Crystal record: La2In2TeSe3 (Pm)

This crystal was modelled from LaGaSe2 (Pmc21) by replacing 25% of the Se by Te in an ordered pattern, then replacing Ga by In.

How was it computed?
r2SCAN: meta-GGA DFT (our DFT code), gave the structure
PBEsol: plane-wave DFT (our DFT code), relaxed for itself
PET-OMAD-S: machine-learned potential, relaxed for itself

Computing times, on virtual CPUs of a shared AMD EPYC server
Method | k-points | One run
r2SCAN (our DFT code) | 6×5×4 | 1.8 min on 1 CPU
r2SCAN (VASP) | 6×5×4 | not given
PBEsol (our DFT code) | 6×5×4 | 66 s on 1 CPU
r2SCAN+SOC (our DFT code) | 6×5×4 | 4 min on 4 CPUs
TPSSh (VASP) | 4×3×2 | not given
HSE06 (VASP) | 4×3×2 | not given
PET-OMAD-S | n/a | under 1 s on 1 CPU
One run is the wall time to compute the 8-atom cell from scratch, at fixed geometry with those k-points, plus any analysis of its bands, orbitals and charges, which differs between methods. Semilocal runs correct the energies, forces and stresses of TPSSh (VASP) and HSE06 (VASP) for a coarse k-mesh, and a single run's time leaves them out.

Spin-orbit coupling is left out of the properties listed below, though the crystal holds Te.

Where are the atoms?
data_La2In2TeSe3
_symmetry_space_group_name_H-M 'Pm'
_symmetry_Int_Tables_number 6
_cell_length_a 6.164
_cell_length_b 4.432
_cell_length_c 8.16
_cell_angle_alpha 90
_cell_angle_beta 90.23
_cell_angle_gamma 90
loop_
_atom_site_label
_atom_site_fract_x
_atom_site_fract_y
_atom_site_fract_z
In1 0.4892 0.5 0.8785
In2 0.5207 0.5 0.3518
Te1 0.3775 0 0.629
Se1 0.6239 0 0.1299
Se2 0.0986 0.5 0.2663
Se3 0.8986 0.5 0.7696
La1 0.1103 0 0.9968
La2 0.8811 0 0.4899

What does the calculation predict?
Band gap (eV): r2SCAN gives 0.16, PBEsol gives 0.00
Formation energy (eV/atom): r2SCAN gives −1.520, PBEsol gives −1.310, PET-OMAD-S gives −1.267
Volume per atom (Å³): r2SCAN gives 27.86, PBEsol gives 26.57, PET-OMAD-S gives 26.98
Bulk modulus (GPa): PBEsol gives 61, PET-OMAD-S gives 54
Shear modulus (GPa): PBEsol gives 35, PET-OMAD-S gives 28
Debye temperature from elasticity (K): PBEsol gives 252, PET-OMAD-S gives 224

Local-orbital vdW-DF2 in the program SIESTA disagrees on the volume per atom, giving 31.83 Å³.

What is known of its stability?
At 0 K, r2SCAN finds no imaginary vibration at the zone centre.